Relaxed structures: MnTe

In MnTe, one Mn atom in 18 was replaced by Li, Fe or Cd. All runs used one cell of 36 atoms, in which the atoms and the lattice relaxed.

MnTe (P-3m1), spin-polarized, relaxed in PBEsol:
{"group": "P-3m1", "cell": {"a": 3.988, "c": 6.236}, "sites": [["Mn", "1a", 0, 0, 0], ["Mn", "1b", 0, 0, 0.5], ["Te", "2d", "1/3", "2/3", 0.2502]]}

Li substituting for Mn in MnTe (P-3m1), 1 in 18, spin-polarized, relaxed in PBEsol:
{"group": "R-3m", "cell": {"a": 12.0, "c": 18.667}, "sites": [["Li", "3a", 0, 0, 0], ["Mn", "3b", 0, 0, 0.5], ["Mn", "6c", 0, 0, 0.1684], ["Mn", "6c", 0, 0, 0.3337], ["Mn", "18f", 0, 0.3305, 0], ["Mn", "18g", 0, 0.3355, 0.5], ["Te", "18h", 0.1105, 0.5553, 0.5831], ["Te", "18h", 0.1106, 0.5553, 0.2494], ["Te", "18h", 0.1106, 0.5553, 0.9178]]}

Fe substituting for Mn in MnTe (P-3m1), 1 in 18, spin-polarized, relaxed in PBEsol:
{"group": "R-3m", "cell": {"a": 11.948, "c": 18.537}, "sites": [["Fe", "3a", 0, 0, 0], ["Mn", "3b", 0, 0, 0.5], ["Mn", "6c", 0, 0, 0.1654], ["Mn", "6c", 0, 0, 0.3341], ["Mn", "18f", 0, 0.3335, 0], ["Mn", "18g", 0, 0.3364, 0.5], ["Te", "18h", 0.11, 0.22, 0.9185], ["Te", "18h", 0.1106, 0.5553, 0.2495], ["Te", "18h", 0.1107, 0.2213, 0.2498]]}

Cd substituting for Mn in MnTe (P-3m1), 1 in 18, spin-polarized, relaxed in PBEsol:
{"group": "R-3m", "cell": {"a": 12.083, "c": 18.86}, "sites": [["Cd", "3a", 0, 0, 0], ["Mn", "3b", 0, 0, 0.5], ["Mn", "6c", 0, 0, 0.1681], ["Mn", "6c", 0, 0, 0.3323], ["Mn", "18f", 0, 0.3342, 0], ["Mn", "18g", 0, 0.3285, 0.5], ["Te", "18h", 0.1028, 0.5514, 0.5808], ["Te", "18h", 0.1099, 0.555, 0.9167], ["Te", "18h", 0.1104, 0.2207, 0.5842]]}
